Relaxed structures: SnSi2CGe2

In SnSi2CGe2, every Sn atom was replaced by Zr, Hf, Ta or Pb. Each began in the structure of SnSi2CGe2, and the atoms and the lattice relaxed within its symmetry.

ZrSi2CGe2 (Cm), unstable to distortion according to a learned potential, relaxed in PBE (VASP):
{"group": "Cm", "cell": {"a": 13.312, "b": 3.104, "c": 5.85, "beta": 114.73}, "sites": [["C", "2a", 0.0226, 0.5, 0.7892], ["Ge", "2a", 0.1448, 0, 0.373], ["Ge", "2a", 0.3305, 0.5, 0.0122], ["Si", "2a", 0.0011, 0, 0.9394], ["Si", "2a", 0.1379, 0.5, 0.6922], ["Zr", "2a", 0.3631, 0, 0.4439]]}

HfSi2CGe2 (Cm), unstable to distortion according to a learned potential, relaxed in PBE (VASP):
{"group": "Cm", "cell": {"a": 13.291, "b": 3.099, "c": 5.863, "beta": 115.55}, "sites": [["C", "2a", 0.021, 0.5, 0.7848], ["Ge", "2a", 0.1462, 0, 0.375], ["Ge", "2a", 0.3324, 0.5, 0.0179], ["Hf", "2a", 0.3621, 0, 0.4424], ["Si", "2a", 0.0003, 0, 0.9372], ["Si", "2a", 0.1379, 0.5, 0.6928]]}

TaSi2CGe2 (Cm), unstable to distortion according to a learned potential, relaxed in PBE (VASP):
{"group": "Cm", "cell": {"a": 13.022, "b": 3.034, "c": 5.95, "beta": 116.96}, "sites": [["C", "2a", 0.017, 0.5, 0.2602], ["Ge", "2a", 0.1517, 0, 0.9256], ["Ge", "2a", 0.3363, 0.5, 0.6311], ["Si", "2a", 0.1388, 0.5, 0.5852], ["Si", "2a", 0.4948, 0.5, 0.0608], ["Ta", "2a", 0.3614, 0, 0.2871]]}

PbSi2CGe2 (Cm), unstable to distortion according to a learned potential, relaxed in r2SCAN (VASP):
{"group": "Cm", "cell": {"a": 13.155, "b": 3.134, "c": 6.036, "beta": 109.46}, "sites": [["C", "2a", 0.0414, 0.5, 0.8415], ["Ge", "2a", 0.1314, 0, 0.3758], ["Ge", "2a", 0.3244, 0.5, 0.9712], ["Pb", "2a", 0.3527, 0, 0.4071], ["Si", "2a", 0.0099, 0, 0.9625], ["Si", "2a", 0.1402, 0.5, 0.6919]]}

PbSi2CGe2 (Cm), unstable to distortion according to a learned potential, relaxed in PBE (VASP):
{"group": "Cm", "cell": {"a": 13.283, "b": 3.151, "c": 6.09, "beta": 109.73}, "sites": [["C", "2a", 0.0399, 0.5, 0.8361], ["Ge", "2a", 0.1311, 0, 0.3728], ["Ge", "2a", 0.3246, 0.5, 0.974], ["Pb", "2a", 0.3558, 0, 0.4185], ["Si", "2a", 0.0085, 0, 0.9577], ["Si", "2a", 0.1401, 0.5, 0.6909]]}

PbSi2CGe2 (Cm), held on the lattice of SnSi2CGe2, relaxed in r2SCAN (VASP):
{"group": "Cm", "cell": {"a": 12.556, "b": 3.682, "c": 5.381, "beta": 114.55}, "sites": [["C", "2a", 0.0209, 0.5, 0.7978], ["Ge", "2a", 0.142, 0, 0.4137], ["Ge", "2a", 0.3362, 0.5, 0.0213], ["Pb", "2a", 0.35, 0, 0.3882], ["Si", "2a", 0.0093, 0, 0.9489], ["Si", "2a", 0.1415, 0.5, 0.6801]]}

PbSi2CGe2 (Cm), held on the lattice of SnSi2CGe2, relaxed in PBE (VASP):
{"group": "Cm", "cell": {"a": 12.678, "b": 3.681, "c": 5.454, "beta": 114.59}, "sites": [["C", "2a", 0.0229, 0.5, 0.8029], ["Ge", "2a", 0.1389, 0, 0.4119], ["Ge", "2a", 0.3363, 0.5, 0.0132], ["Pb", "2a", 0.3503, 0, 0.3949], ["Si", "2a", 0.0107, 0, 0.9458], ["Si", "2a", 0.1408, 0.5, 0.6812]]}
